Computed properties of W2MoSi6 (Immm)

The starting structure is that of WSi2 (I4/mmm), with 1/3 of the W replaced by Mo in one ordered arrangement.

Structure relaxed by PBE in the program VASP. Relaxed separately: the machine-learned potential PET-OMAD-S.

Computing times, on virtual CPUs of a shared server
Method | k-points | One run
PBE (VASP) | 10×10×10 | 4.6 min on 2 CPUs
PET-OMAD-S | n/a | under 1 s on 1 CPU
One run is the wall time to compute the 9-atom cell from scratch, at fixed geometry with those k-points, plus any analysis of its bands, orbitals and charges, which differs between methods.

The density of states is a broadened average over interpolated bands, and can be 20% or more from the value at the Fermi level itself. The orbitals' densities at the program's own Fermi level add up to more than the PBE density of states. Two such values in three are over 10% too low, and some by half.

The crystal is orthorhombic (Immm). Its primitive cell in extended XYZ format, in Å:
9
Lattice="-3.2255 0 0 -1.6127 3.9338 -4.8408 1.6127 -3.9338 -4.8408" pbc="T T T"
Si -1.613 1.298 -6.452
Si -1.613 -1.298 -6.452
Si 0 -2.632 -4.841
Si -3.225 2.632 -4.841
Si -1.613 1.298 -3.229
Si -1.613 -1.298 -3.229
Mo 0 0 -4.841
W 0 0 -1.613
W 0 0 -8.069

At 0 K, PET-OMAD-S finds no imaginary vibration in a supercell of 18 atoms.

Method | Formation energy (eV/atom) | Volume per atom (Å³) | Bulk modulus (GPa) | Density of states at E_F (states/eV per atom)
PBE | −0.390 | 13.65 | n/a | 0.09
PET-OMAD-S | −0.496 | 13.34 | 210 | n/a

It has no band gap in PBE, and the states at the Fermi level are mainly W d and Mo d.